MoRuAl (P-6m2)

MoRuAl was derived from MoRuGe (P-6m2) by replacing Ge by Al.

We optimised the atoms and lattice with plane-wave r2SCAN in VASP, keeping the symmetry. We then ran RPA@r2SCAN (VASP) on the result. For comparison we relaxed it with the hybrid HSE06 (VASP) and PBEsol (GPAW).

Computing times, on virtual CPUs of a shared Intel Xeon server
Method | k-points | One run
r2SCAN (VASP) | 9×9×12 | not given
PBEsol (GPAW) | 9×9×12 | 42 s on 2 CPUs
r2SCAN+rVV10 (VASP) | 9×9×12 | not given
OFR2 (VASP) | 9×9×12 | not given
HSE06 (VASP) | 8×8×12 | not given
RPA@r2SCAN (VASP) | n/a | not given
One run is the wall time to compute the 3-atom cell from scratch, at fixed geometry with those k-points, plus any analysis of its bands, orbitals and charges, which differs between methods. HSE06 (VASP) takes its exact exchange from every second k-point along each axis. The RPA's time for a cell covers about twenty starts of its program, on the primitive cell and several k-meshes, which count as one run.

The RPA's numerical error is about 5 meV per atom in a crystal with a clear gap and 15 in one without, or at times three times that, so it doesn't resolve smaller differences. HSE06 tends to make a metal's bands too wide and its moments too large, so a GGA is often nearer to measurement. The density of states is a broadened average over interpolated bands, and can be 20% or more from the value at the Fermi level itself.

data_MoRuAl
_symmetry_space_group_name_H-M 'P-6m2'
_symmetry_Int_Tables_number 187
_cell_length_a 4.251
_cell_length_b 4.251
_cell_length_c 2.792
_cell_angle_alpha 90
_cell_angle_beta 90
_cell_angle_gamma 120
loop_
_atom_site_label
_atom_site_fract_x
_atom_site_fract_y
_atom_site_fract_z
Al1 0.6667 0.3333 0.5
Mo1 0 0 0
Ru1 0.3333 0.6667 0.5

Property | r2SCAN | HSE06 | PBEsol | RPA@r2SCAN
Formation energy (eV/atom) | −0.156 | −0.182 | −0.123 | −0.124
Volume per atom (Å³) | 14.57 | 14.33 | 14.37 | n/a
Bulk modulus (GPa) | 230 | n/a | 230 | n/a
Density of states at E_F (states/eV per atom) | 0.63 | 0.42 | 0.67 | n/a
Shear modulus (GPa) | 74 | n/a | n/a | n/a
Debye temperature from elasticity (K) | 405 | n/a | n/a | n/a

It has no band gap in r2SCAN, and the states at the Fermi level are mainly Mo d and Ru d. It has none in HSE06 either. The machine-learned potential MACE-MPA-0 disagrees on the shear modulus, giving 52 GPa.

At 0 K, PBEsol finds it unstable, with imaginary vibration at the zone centre (down to 89i cm⁻¹).